Relaxed structures: PbF3

In PbF3, a fraction x of the F atoms was replaced by Cl. Every composition used one cell of 8 atoms with 6 of these sites, and the atoms and the lattice relaxed.

PbF3 (Fm-3m), relaxed in vdW-DF (SIESTA):
{"group": "Fm-3m", "cell": {"a": 9.235}, "sites": [["F", "24e", 0, 0, 0.2337], ["Pb", "4a", 0, 0, 0], ["Pb", "4b", 0, 0, 0.5]]}

Pb2ClF5 (I4mm), relaxed in vdW-DF (SIESTA) (doubtful: it relaxed to a cell whose proportions differ from the given one's by over 8%):
{"group": "I4mm", "cell": {"a": 6.127, "c": 11.155}, "sites": [["Cl", "2a", 0, 0, 0.7831], ["F", "2a", 0, 0, 0.2016], ["F", "8c", 0.248, 0.248, 0.5214], ["Pb", "2a", 0, 0, 0.0084], ["Pb", "2a", 0, 0, 0.4214]]}

PbCl2F (I4/mmm), unstable to distortion according to a learned potential, relaxed in vdW-DF (SIESTA):
{"group": "I4/mmm", "cell": {"a": 7.861, "c": 9.215}, "sites": [["Cl", "8h", 0.2374, 0.2374, 0], ["F", "4e", 0, 0, 0.2417], ["Pb", "2a", 0, 0, 0], ["Pb", "2b", 0, 0, 0.5]]}

Pb2Cl5F (I4mm), unstable to distortion according to a learned potential, relaxed in PBEsol (our DFT code):
{"group": "I4mm", "cell": {"a": 7.41, "c": 10.007}, "sites": [["Cl", "2a", 0, 0, 0.2531], ["Cl", "8c", 0.241, 0.241, 0.9753], ["F", "2a", 0, 0, 0.783], ["Pb", "2a", 0, 0, 0.0045], ["Pb", "2a", 0, 0, 0.558]]}

Pb2Cl5F (I4mm), unstable to distortion according to a learned potential, relaxed in vdW-DF (SIESTA) (doubtful: it relaxed to a cell whose proportions differ from the given one's by over 8%):
{"group": "I4mm", "cell": {"a": 7.44, "c": 11.014}, "sites": [["Cl", "2a", 0, 0, 0.2396], ["Cl", "8c", 0.2494, 0.2494, 0.9667], ["F", "2a", 0, 0, 0.7969], ["Pb", "2a", 0, 0, 0.0078], ["Pb", "2a", 0, 0, 0.5891]]}

PbCl3 (Fm-3m), unstable to distortion according to a learned potential, relaxed in PBEsol (our DFT code):
{"group": "Fm-3m", "cell": {"a": 10.661}, "sites": [["Cl", "24e", 0, 0, 0.2405], ["Pb", "4a", 0, 0, 0], ["Pb", "4b", 0, 0, 0.5]]}
